Relaxed structures: Ga3Al2P4Sb

Films of Ga3Al2P4Sb with (11-20) faces were cut to different thicknesses. Each has the bulk's composition, and bare surfaces. Indices refer to the conventional cell of the ordered crystal (R3m). The in-plane lattice was held at the bulk's, and all atoms relaxed.

The (11-20) surface of Ga3Al2P4Sb (R3m), 3.9 Å film, relaxed in HSE06:
20
Lattice="16.3544 0.0014 0 -0.9598 6.7926 0 0 0 14.9745" pbc="T T F"
Sb 8.531 2.518 5.933
P 15.245 1.236 6.411
P 1.747 3.865 6.405
P 11.459 5.362 6.381
P 4.602 6.493 6.392
Ga 6.294 1.792 7.137
Ga 9.384 4.669 7.194
Ga 2.517 5.9 7.228
Al 13.19 0.58 7.271
Al -0.325 3.253 7.258
Ga 2.997 2.504 7.747
Al 12.71 3.976 7.704
Al -0.805 6.649 7.716
Ga 9.864 1.272 7.781
Ga 5.814 5.189 7.837
P 2.227 0.468 8.57
P 11.939 1.965 8.593
P 5.082 3.097 8.583
P 14.765 4.633 8.564
Sb 8.051 5.915 9.042

The (11-20) surface of Ga3Al2P4Sb (R3m), 3.9 Å film, relaxed in PBEsol:
20
Lattice="16.2962 0.0001 0 -0.9569 6.7721 0 0 0 14.9745" pbc="T T F"
Sb 8.496 2.509 5.937
P 15.184 1.241 6.384
P 1.74 3.867 6.394
P 11.413 5.333 6.359
P 4.58 6.486 6.386
Ga 6.276 1.787 7.159
Ga 9.358 4.64 7.209
Ga 2.511 5.888 7.244
Al 13.148 0.559 7.285
Al -0.323 3.244 7.277
Ga 2.989 2.502 7.731
Al 12.669 3.946 7.689
Al -0.801 6.63 7.697
Ga 9.837 1.254 7.766
Ga 5.798 5.173 7.816
P 2.219 0.481 8.58
P 11.891 1.947 8.616
P 5.058 3.1 8.589
P 14.706 4.627 8.591
Sb 8.018 5.896 9.037

The (11-20) surface of Ga3Al2P4Sb (R3m), 3.9 Å film, relaxed in r2SCAN:
20
Lattice="16.3376 0.0011 0 -0.9589 6.7864 0 0 0 14.9745" pbc="T T F"
Sb 8.521 2.513 5.935
P 15.227 1.237 6.414
P 1.753 3.864 6.416
P 11.439 5.356 6.384
P 4.6 6.488 6.401
Ga 6.289 1.789 7.138
Ga 9.37 4.663 7.191
Ga 2.523 5.894 7.231
Al 13.17 0.58 7.268
Al -0.323 3.251 7.259
Ga 3.002 2.501 7.743
Al 12.691 3.973 7.706
Al -0.802 6.644 7.715
Ga 9.849 1.27 7.783
Ga 5.81 5.182 7.837
P 2.232 0.47 8.558
P 11.918 1.962 8.591
P 5.08 3.094 8.574
P 14.748 4.63 8.56
Sb 8.042 5.907 9.039

The (11-20) surface of Ga3Al2P4Sb (R3m), 5.9 Å film, relaxed in HSE06:
30
Lattice="16.3544 0.0014 0 -0.9598 6.7926 0 0 0 16.9489" pbc="T T F"
Sb 8.686 2.285 5.988
P 15.415 1.059 6.393
P 1.885 3.721 6.368
P 11.719 5.154 6.377
P 4.639 6.427 6.354
Ga 9.47 4.661 6.703
Ga 6.21 1.844 6.846
Al 13.219 0.558 6.924
Al -0.319 3.238 6.914
Ga 2.439 5.923 6.896
Al 16.211 0.159 8.474
P 2.222 0.451 8.474
Ga 9.602 1.683 8.474
P 12.003 1.891 8.474
Ga 2.68 2.82 8.474
P 5.061 3.154 8.474
Al 12.474 4.264 8.474
P 14.85 4.567 8.474
Ga 5.393 5.554 8.474
Sb 8.028 5.927 8.474
Al 13.219 0.558 10.025
Al -0.319 3.238 10.035
Ga 6.21 1.844 10.103
Ga 2.439 5.923 10.053
Ga 9.47 4.661 10.246
P 15.415 1.059 10.556
P 1.885 3.721 10.581
P 11.719 5.154 10.571
P 4.639 6.427 10.595
Sb 8.686 2.285 10.961

The (11-20) surface of Ga3Al2P4Sb (R3m), 5.9 Å film, relaxed in PBEsol:
30
Lattice="16.2962 0.0001 0 -0.9569 6.7721 0 0 0 16.9489" pbc="T T F"
Sb 8.654 2.269 5.996
P 4.627 6.407 6.346
P 15.371 1.042 6.376
P 1.903 3.701 6.361
P 11.673 5.125 6.366
Ga 9.429 4.645 6.722
Al 13.173 0.548 6.94
Ga 6.188 1.838 6.865
Al -0.304 3.221 6.928
Ga 2.436 5.9 6.913
Al 16.143 0.167 8.474
P 2.215 0.454 8.474
Ga 9.557 1.709 8.474
P 11.95 1.894 8.474
Ga 2.665 2.818 8.474
P 5.038 3.157 8.474
Al 12.416 4.263 8.474
P 14.794 4.556 8.474
Ga 5.347 5.555 8.474
Sb 7.981 5.927 8.474
Al 13.173 0.548 10.009
Al -0.304 3.221 10.021
Ga 2.436 5.9 10.036
Ga 6.188 1.838 10.084
Ga 9.429 4.645 10.227
P 15.371 1.042 10.573
P 1.903 3.701 10.588
P 11.673 5.125 10.583
P 4.627 6.407 10.603
Sb 8.654 2.269 10.953

The (11-20) surface of Ga3Al2P4Sb (R3m), 5.9 Å film, relaxed in r2SCAN:
30
Lattice="16.3376 0.0011 0 -0.9589 6.7864 0 0 0 16.9489" pbc="T T F"
Sb 8.674 2.279 5.989
P 15.398 1.06 6.393
P 1.892 3.722 6.372
P 11.699 5.146 6.378
P 4.635 6.426 6.357
Ga 9.457 4.654 6.7
Ga 6.201 1.844 6.849
Al 13.201 0.557 6.919
Al -0.315 3.238 6.909
Ga 2.443 5.918 6.9
Al 16.197 0.159 8.474
P 2.226 0.452 8.474
Ga 9.587 1.676 8.474
P 11.985 1.885 8.474
Ga 2.682 2.818 8.474
P 5.057 3.154 8.474
Al 12.459 4.256 8.474
P 14.836 4.561 8.474
Ga 5.384 5.551 8.474
Sb 8.019 5.914 8.474
Al 13.201 0.557 10.03
Al -0.315 3.238 10.04
Ga 2.443 5.918 10.049
Ga 6.201 1.844 10.1
Ga 9.457 4.654 10.249
P 15.398 1.06 10.556
P 1.892 3.722 10.577
P 11.699 5.146 10.571
P 4.635 6.426 10.592
Sb 8.674 2.279 10.96

The (11-20) surface of Ga3Al2P4Sb (R3m), 7.9 Å film, relaxed in HSE06:
40
Lattice="16.3544 0.0014 0 -0.9598 6.7926 0 0 0 18.9234" pbc="T T F"
Sb 8.65 2.304 5.807
P 15.444 1.057 6.405
P 1.859 3.737 6.392
P 11.728 5.147 6.374
P 4.654 6.411 6.388
Ga 9.497 4.579 6.747
Ga 6.274 1.807 6.926
Al 13.284 0.513 7.037
Ga 2.482 5.892 7.032
Al -0.303 3.206 7.061
Ga 9.692 1.575 8.166
Al 16.274 0.102 8.393
Ga 2.737 2.768 8.372
Al 12.479 4.207 8.403
Ga 5.491 5.471 8.399
P 12.043 1.845 8.5
P 5.095 3.1 8.505
Sb 8.108 5.866 8.517
P 2.272 0.418 8.554
P 14.845 4.539 8.552
P 15.325 1.142 10.371
Sb 8.587 2.47 10.407
P 1.793 3.814 10.369
P 11.563 5.242 10.423
P 4.615 6.497 10.418
Al 12.959 0.811 10.521
Ga 5.971 2.075 10.524
Al 15.795 3.499 10.531
Ga 2.257 6.164 10.551
Ga 9.212 4.971 10.758
Ga 2.962 2.496 11.891
Al 12.804 3.909 11.887
Al -0.783 6.602 11.863
Ga 5.794 5.203 11.997
Ga 9.976 1.182 12.177
P 2.338 0.341 12.532
P 12.208 1.751 12.549
P 5.134 3.015 12.535
P 14.964 4.453 12.518
Sb 8.17 5.7 13.116

The (11-20) surface of Ga3Al2P4Sb (R3m), 7.9 Å film, relaxed in PBEsol:
40
Lattice="16.2962 0.0001 0 -0.9569 6.7721 0 0 0 18.9234" pbc="T T F"
Sb 8.61 2.294 5.803
P 15.4 1.045 6.387
P 1.867 3.724 6.394
P 11.683 5.12 6.362
P 4.648 6.388 6.395
Ga 9.461 4.553 6.773
Ga 6.259 1.796 6.954
Al 13.245 0.499 7.061
Al -0.293 3.188 7.09
Ga 2.485 5.87 7.061
Ga 9.647 1.582 8.154
Al 16.213 0.108 8.39
Ga 2.727 2.765 8.378
Al 12.417 4.2 8.406
Ga 5.466 5.458 8.411
P 11.986 1.843 8.503
P 5.075 3.097 8.51
Sb 8.074 5.853 8.531
P 2.268 0.423 8.562
P 14.782 4.531 8.564
P 15.26 1.145 10.36
Sb 8.552 2.467 10.393
P 1.79 3.809 10.361
P 11.507 5.229 10.42
P 4.596 6.483 10.414
Al 12.895 0.814 10.518
Ga 5.944 2.072 10.512
Al 15.735 3.494 10.533
Ga 2.249 6.151 10.545
Ga 9.169 4.968 10.769
Al -0.771 6.574 11.834
Ga 2.963 2.483 11.863
Al 12.766 3.885 11.862
Ga 5.78 5.182 11.97
Ga 9.94 1.167 12.151
P 2.345 0.338 12.53
P 5.127 3.002 12.528
P 14.922 4.431 12.536
P 12.162 1.734 12.561
Sb 8.132 5.68 13.12

The (11-20) surface of Ga3Al2P4Sb (R3m), 7.9 Å film, relaxed in r2SCAN:
40
Lattice="16.3376 0.0011 0 -0.9589 6.7864 0 0 0 18.9234" pbc="T T F"
Sb 8.64 2.294 5.812
P 15.427 1.057 6.406
P 1.867 3.739 6.4
P 11.707 5.138 6.375
P 4.652 6.408 6.398
Ga 9.483 4.569 6.741
Ga 6.265 1.807 6.929
Al 13.264 0.512 7.022
Al -0.3 3.207 7.048
Ga 2.485 5.89 7.037
Ga 9.679 1.575 8.175
Al 16.259 0.102 8.393
Ga 2.738 2.768 8.378
Al 12.464 4.2 8.403
Ga 5.485 5.466 8.406
P 2.275 0.42 8.55
P 12.027 1.839 8.495
P 5.09 3.1 8.503
P 14.831 4.533 8.547
Sb 8.098 5.858 8.508
P 15.31 1.139 10.377
Sb 8.578 2.465 10.416
P 1.795 3.813 10.374
P 11.547 5.232 10.428
P 4.611 6.493 10.421
Al 12.943 0.807 10.52
Ga 5.964 2.073 10.518
Al 15.779 3.495 10.531
Ga 2.258 6.161 10.545
Ga 9.2 4.968 10.748
Ga 2.965 2.497 11.887
Al 12.784 3.906 11.901
Al -0.78 6.6 11.875
Ga 5.785 5.2 11.994
Ga 9.963 1.176 12.182
P 2.347 0.346 12.523
P 12.187 1.744 12.548
P 5.131 3.015 12.525
P 14.948 4.45 12.518
Sb 8.161 5.687 13.111
